Relaxed structures: ScGe

In ScGe, every Sc atom was replaced by Y, Zr or Ba. Each began in the structure of ScGe, and the atoms and the lattice relaxed within its symmetry.

YGe (Cmcm), relaxed in PBE (GPAW):
{"group": "Cmcm", "cell": {"a": 4.293, "b": 10.754, "c": 3.963}, "sites": [["Ge", "4c", 0, 0.4148, 0.75], ["Y", "4c", 0, 0.1383, 0.75]]}

ZrGe (Cmcm), relaxed in PBE (GPAW):
{"group": "Cmcm", "cell": {"a": 3.825, "b": 10.17, "c": 3.888}, "sites": [["Ge", "4c", 0, 0.4114, 0.25], ["Zr", "4c", 0, 0.1421, 0.25]]}

YGe (Cmcm), held on the lattice of ScGe, relaxed in PBE (GPAW):
{"group": "Cmcm", "cell": {"a": 4.022, "b": 10.129, "c": 3.787}, "sites": [["Ge", "4c", 0, 0.4159, 0.75], ["Y", "4c", 0, 0.1402, 0.75]]}
